Computed properties of InGa2Al3Sb6 (P3m1)

InGa2Al3Sb6 was derived from InGa2Al3N6 (P3m1; itself made from GaAlN2 by substitution) by replacing N by Sb.

Method
Our DFT code relaxed the cell in r2SCAN, with our DFT code's soft PAW datasets, plane waves to 500 eV, Gaussian smearing of 0.02 eV. A copy was also relaxed with the hybrid HSE06 (VASP).

Computing times, on virtual CPUs of a shared AMD EPYC server
Method | k-points | One run
r2SCAN (our DFT code) | 7×7×1 | 58 s on 1 CPU
r2SCAN+SOC (our DFT code) | 7×7×1 | 82 s on 2 CPUs
HSE06 (VASP) | 4×4×1 | not given
HISS+SOC (our DFT code) | 4×4×1 | 3.4 min on 8 CPUs
One run is the wall time to compute the 12-atom cell from scratch, at fixed geometry with those k-points, plus any analysis of its bands, orbitals and charges, which differs between methods. Semilocal runs correct the energies, forces and stresses of HSE06 (VASP) and HISS+SOC (our DFT code) for a coarse k-mesh, and a single run's time leaves them out.

Spin-orbit coupling is left out of the properties listed below, though the crystal holds Sb. For the thermal conductivity, force constants were fitted to randomly displaced supercells, with k-meshes of their own, for the phonons' Boltzmann equation with three-phonon, four-phonon and isotope scattering. The crystal is perfect, ordered and at its 0 K volume, and conduction and scattering by electrons are left out. With r2SCAN or PBEsol, half of about 90 measured crystals came within a fifth and nine in ten within a factor of 2, not counting the softest and most anharmonic, for which no value is given. Where a gap was too narrow for Born charges, long-range dipole forces are left out, which in tests changed a value by up to about 10%. A random alloy can conduct several times less than an ordered one, and tens of times less if its masses differ widely. A learned potential lacks long-range dipole forces, and is typically 10 to 25% from DFT. The HSE06 k-mesh is coarse, which can put its gap about 0.05 eV off.

Structure
The crystal is trigonal (P3m1). Its primitive cell in extended XYZ format, in Å:
12
Lattice="4.3862 0 0 -2.1931 3.7985 0 0 0 21.7309" pbc="T T T"
Sb 0 0 0.977
Sb 0 2.532 4.533
Sb 0 0 8.103
Sb 0 2.532 11.658
Sb 0 0 15.224
Sb 0 2.532 19.158
Al 0 2.532 7.221
Al 0 2.532 14.347
Al 0 2.532 0.098
Ga 0 0 3.647
Ga 0 0 10.773
In 0 0 18.052

Properties
Band gap (eV): r2SCAN gives 0.30, HSE06 gives 0.62
Formation energy (eV/atom): r2SCAN gives −0.229, HSE06 gives −0.243
Volume per atom (Å³): r2SCAN gives 30.17, HSE06 gives 30.08
Mean lattice thermal conductivity at 300 K (W/(m K)): r2SCAN gives 19.0

In r2SCAN the valence edge is mainly Sb p; the conduction edge is mainly Ga s and Sb s. The machine-learned potential PET-OMat-S disagrees on the mean lattice thermal conductivity at 300 K, giving 11.9 W/(m K). Local-orbital optB88-vdW in the program CP2K disagrees on the band gap, giving 0.00 eV.

Stability
At 0 K, r2SCAN finds no imaginary vibration at the zone centre.